Tetragonal Fe2CoPd9 from first principles

This crystal was built from Mn2CoPd9 (P4/mmm) by replacing Mn by Fe.

How was it computed?
Structure relaxed by PBEsol in the program VASP. Also run on that structure: r2SCAN (Quantum ESPRESSO). Relaxed separately: the machine-learned potential PET-OMat-S and BEEF-vdW (VASP).

Computing times, on virtual CPUs of a shared Intel Xeon server
Method | k-points | One run
PBEsol (VASP) | 9×9×3 | not given
BEEF-vdW (VASP) | 9×9×3 | not given
r2SCAN (Quantum ESPRESSO) | 9×9×3 | 26 min on 16 CPUs
PET-OMat-S | n/a | under 1 s on 1 CPU
One run is the wall time to compute the 12-atom cell from scratch, at fixed geometry with those k-points, plus any analysis of its bands, orbitals and charges, which differs between methods.

BEEF-vdW is a GGA with nonlocal correlation for dispersion forces, fitted with surface chemistry in mind. The density of states is a broadened average over interpolated bands, and can be 20% or more from the value at the Fermi level itself. The spins were started parallel, and another order may lie lower.

What does the calculation predict?
Formation energy (eV/atom): PBEsol gives −0.030, PET-OMat-S gives −0.060, BEEF-vdW gives −0.043
Spin moment per atom (μB): PBEsol gives 0.98, r2SCAN gives 1.02, BEEF-vdW gives 0.96
Volume per atom (Å³): PBEsol gives 13.89, PET-OMat-S gives 14.60, BEEF-vdW gives 14.99
Bulk modulus (GPa): PET-OMat-S gives 144
Density of states within 0.4 eV of E_F (states/eV per atom): PBEsol gives 1.14, r2SCAN gives 0.70, BEEF-vdW gives 1.13

It has no band gap in PBEsol, and the states at the Fermi level are mainly Pd d and Co d.

What is known of its stability?
At 0 K, PET-OMat-S finds no imaginary vibration in a supercell of 48 atoms.

Where are the atoms?
The crystal is tetragonal (P4/mmm). Its primitive cell in fractional coordinates:
a, b, c = 3.814, 3.814, 11.459 Å; α, β, γ = 90°, 90°, 90°
Fe 0 0 0.332
Fe 0 0 0.668
Co 0 0 0
Pd 0.5 0.5 0
Pd 0 0.5 0.5
Pd 0.5 0 0.5
Pd 0.5 0.5 0.333
Pd 0.5 0.5 0.667
Pd 0 0.5 0.166
Pd 0 0.5 0.834
Pd 0.5 0 0.166
Pd 0.5 0 0.834